Orthorhombic La4Y2Sb3P from first principles

This crystal was built from La2YSb2 (P4/mbm) by replacing 25% of the Sb by P in an ordered pattern.

How was it computed?
Structure relaxed by r2SCAN in the program VASP. Relaxed separately: PBEsol (VASP) and the machine-learned potential PET-OMAD-S.

Computing times, on virtual CPUs of a shared Intel Xeon server
Method | k-points | One run
r2SCAN (VASP) | 4×4×8 | 4.7 min on 16 CPUs
PBEsol (VASP) | 4×4×8 | 3.1 min on 4 CPUs
PET-OMAD-S | n/a | under 1 s on 1 CPU
One run is the wall time to compute the 10-atom cell from scratch, at fixed geometry with those k-points, plus any analysis of its bands, orbitals and charges, which differs between methods.

The formation energy's elemental references include orthorhombic P. The density of states is a broadened average over interpolated bands, and can be 20% or more from the value at the Fermi level itself.

Where are the atoms?
data_La4Y2Sb3P
_symmetry_space_group_name_H-M 'Amm2'
_symmetry_Int_Tables_number 38
_cell_length_a 4.351
_cell_length_b 11.725
_cell_length_c 11.876
_cell_angle_alpha 90
_cell_angle_beta 90
_cell_angle_gamma 90
loop_
_atom_site_label
_atom_site_fract_x
_atom_site_fract_y
_atom_site_fract_z
Y1 0.5 0.2566 0.2534
P1 0.5 0 0.838
Sb1 0.5 0 0.1538
Sb2 0.5 0.3438 0.0022
La1 0 0 0.6648
La2 0 0 0.3515
La3 0 0.357 0.4904

What is known of its stability?
At 0 K, PET-OMAD-S finds no imaginary vibration in a supercell of 20 atoms. Its r2SCAN energy of mixing from La2YSb2 and La2YP2 in the P4/mbm structure is +19 meV/atom.

What does the calculation predict?
Method | Formation energy (eV/atom) | Volume per atom (Å³) | Bulk modulus (GPa) | Density of states within 0.4 eV of E_F (states/eV per atom)
r2SCAN | −1.265 | 30.29 | n/a | 0.77
PBEsol | −1.107 | 28.80 | n/a | 0.84
PET-OMAD-S | −1.080 | 29.02 | 58 | n/a

It has no band gap in r2SCAN, and the states at the Fermi level are mainly La d and Y d.